Relaxed structures: HfTiV2O8

One point defect at a time was put into HfTiV2O8: V vacancy (11-fold site); V vacancy (5-fold site). The perfect cell has 36 atoms. Its lattice was held, and the atoms relaxed.

A neutral V vacancy (5-fold site) in HfTiV2O8 (Cm), 36-atom cell, spin-polarized, relaxed in PBEsol:
35
Lattice="1.9451 -3.7771 -6.2507 -4.2537 1.8886 -6.2474 6.1988 5.6657 -0.0033" pbc="T T T"
O 1.482 1.904 -10.85
O -0.114 0.235 -10.142
O 3.926 3.77 -10.015
O 2.036 0.006 -8.524
O 1.91 3.768 -8.537
O -0.145 -1.917 -8.261
O -0.246 1.958 -8.27
Ti 3.811 3.753 -8.263
V -0.013 0.037 -8.059
Ti 3.845 -0.025 -8.091
V 6.296 2.021 -8.115
O -1.869 -0.055 -8.008
O 4.35 1.874 -8.045
V 0.068 3.789 -8.013
Ti -2.448 1.896 -7.847
O 0.455 -0.007 -6.472
O 6.602 1.819 -6.503
O 0.422 3.858 -6.417
O -2.815 1.895 -6.273
O 3.585 -0.015 -6.129
O 3.489 3.775 -6.098
O -0.381 1.89 -4.683
O 5.71 3.736 -4.662
V 3.72 -0.002 -4.462
V 3.75 3.791 -4.483
Hf 0.021 0.043 -4.433
Hf 6.336 1.872 -4.439
Hf 0.009 3.727 -4.344
O 2.047 0.045 -3.975
O 4.131 1.861 -4.042
O 4.121 5.448 -3.98
O 2.037 3.719 -3.864
O -0.042 0.001 -2.351
O 3.992 3.7 -2.145
O 2.373 1.93 -1.756
